Relaxed structures: MnRu2As

One point defect at a time was put into MnRu2As: Mn vacancy; As-on-Mn antisite; As vacancy. The perfect cell has 32 atoms. Its lattice was held, and the atoms relaxed.

MnRu2As (P4/mmm), spin-polarized, relaxed in r2SCAN+rVV10:
{"group": "P4/mmm", "cell": {"a": 4.179, "c": 3.079}, "sites": [["As", "1c", 0.5, 0.5, 0], ["Mn", "1a", 0, 0, 0], ["Ru", "2e", 0, 0.5, 0.5]]}

A neutral Mn vacancy in MnRu2As (P4/mmm), 32-atom cell, spin-polarized, relaxed in r2SCAN:
{"group": "I4/mmm", "cell": {"a": 8.381, "c": 12.358}, "sites": [["As", "8f", 0.25, 0.25, 0.25], ["As", "8h", 0.2434, 0.2434, 0], ["Mn", "2b", 0, 0, 0.5], ["Mn", "4c", 0, 0.5, 0], ["Mn", "4d", 0, 0.5, 0.25], ["Mn", "4e", 0, 0, 0.2488], ["Ru", "16n", 0, 0.2498, 0.3754], ["Ru", "16n", 0, 0.2508, 0.1258]]}

A neutral Mn vacancy in MnRu2As (P4/mmm), 32-atom cell, spin-polarized, relaxed in PBEsol:
{"group": "I4/mmm", "cell": {"a": 8.319, "c": 12.273}, "sites": [["As", "8f", 0.25, 0.25, 0.25], ["As", "8h", 0.2434, 0.2434, 0], ["Mn", "2b", 0, 0, 0.5], ["Mn", "4c", 0, 0.5, 0], ["Mn", "4d", 0, 0.5, 0.25], ["Mn", "4e", 0, 0, 0.2487], ["Ru", "16n", 0, 0.2499, 0.3757], ["Ru", "16n", 0, 0.2515, 0.1267]]}

A neutral Mn vacancy in MnRu2As (P4/mmm), 32-atom cell, spin-polarized, relaxed in r2SCAN+rVV10:
{"group": "I4/mmm", "cell": {"a": 8.358, "c": 12.316}, "sites": [["As", "8f", 0.25, 0.25, 0.25], ["As", "8h", 0.2435, 0.2435, 0], ["Mn", "2b", 0, 0, 0.5], ["Mn", "4c", 0, 0.5, 0], ["Mn", "4d", 0, 0.5, 0.25], ["Mn", "4e", 0, 0, 0.2487], ["Ru", "16n", 0, 0.2498, 0.3754], ["Ru", "16n", 0, 0.2506, 0.1257]]}

A neutral As-on-Mn antisite in MnRu2As (P4/mmm), 32-atom cell, spin-polarized, relaxed in r2SCAN:
{"group": "I4/mmm", "cell": {"a": 8.381, "c": 12.358}, "sites": [["As", "2a", 0, 0, 0], ["As", "8f", 0.25, 0.25, 0.25], ["As", "8h", 0.2424, 0.2424, 0.5], ["Mn", "2b", 0, 0, 0.5], ["Mn", "4c", 0, 0.5, 0], ["Mn", "4d", 0, 0.5, 0.25], ["Mn", "4e", 0, 0, 0.2502], ["Ru", "16n", 0, 0.2474, 0.1227], ["Ru", "16n", 0, 0.2488, 0.3739]]}

A neutral As-on-Mn antisite in MnRu2As (P4/mmm), 32-atom cell, spin-polarized, relaxed in PBEsol:
{"group": "I4/mmm", "cell": {"a": 8.319, "c": 12.273}, "sites": [["As", "2a", 0, 0, 0], ["As", "8f", 0.25, 0.25, 0.25], ["As", "8h", 0.2432, 0.2432, 0.5], ["Mn", "2b", 0, 0, 0.5], ["Mn", "4c", 0, 0.5, 0], ["Mn", "4d", 0, 0.5, 0.25], ["Mn", "4e", 0, 0, 0.25], ["Ru", "16n", 0, 0.2486, 0.1241], ["Ru", "16n", 0, 0.249, 0.3736]]}

A neutral As-on-Mn antisite in MnRu2As (P4/mmm), 32-atom cell, spin-polarized, relaxed in r2SCAN+rVV10:
{"group": "I4/mmm", "cell": {"a": 8.358, "c": 12.316}, "sites": [["As", "2a", 0, 0, 0], ["As", "8f", 0.25, 0.25, 0.25], ["As", "8h", 0.2426, 0.2426, 0.5], ["Mn", "2b", 0, 0, 0.5], ["Mn", "4c", 0, 0.5, 0], ["Mn", "4d", 0, 0.5, 0.25], ["Mn", "4e", 0, 0, 0.2501], ["Ru", "16n", 0, 0.2475, 0.1228], ["Ru", "16n", 0, 0.2488, 0.3739]]}

A neutral As vacancy in MnRu2As (P4/mmm), 32-atom cell, spin-polarized, relaxed in r2SCAN:
{"group": "I4/mmm", "cell": {"a": 8.381, "c": 12.358}, "sites": [["As", "2b", 0, 0, 0.5], ["As", "4c", 0, 0.5, 0], ["As", "4d", 0, 0.5, 0.25], ["As", "4e", 0, 0, 0.2344], ["Mn", "8f", 0.25, 0.25, 0.25], ["Mn", "8h", 0.2439, 0.2439, 0], ["Ru", "16n", 0, 0.2446, 0.3758], ["Ru", "16n", 0, 0.2605, 0.129]]}

A neutral As vacancy in MnRu2As (P4/mmm), 32-atom cell, spin-polarized, relaxed in PBEsol:
{"group": "I4/mmm", "cell": {"a": 8.319, "c": 12.273}, "sites": [["As", "2b", 0, 0, 0.5], ["As", "4c", 0, 0.5, 0], ["As", "4d", 0, 0.5, 0.25], ["As", "4e", 0, 0, 0.2367], ["Mn", "8f", 0.25, 0.25, 0.25], ["Mn", "8h", 0.244, 0.244, 0], ["Ru", "16n", 0, 0.2456, 0.3757], ["Ru", "16n", 0, 0.2577, 0.1278]]}

A neutral As vacancy in MnRu2As (P4/mmm), 32-atom cell, spin-polarized, relaxed in r2SCAN+rVV10:
{"group": "I4/mmm", "cell": {"a": 8.358, "c": 12.316}, "sites": [["As", "2b", 0, 0, 0.5], ["As", "4c", 0, 0.5, 0], ["As", "4d", 0, 0.5, 0.25], ["As", "4e", 0, 0, 0.2348], ["Mn", "8f", 0.25, 0.25, 0.25], ["Mn", "8h", 0.244, 0.244, 0], ["Ru", "16n", 0, 0.2448, 0.3757], ["Ru", "16n", 0, 0.2599, 0.1287]]}
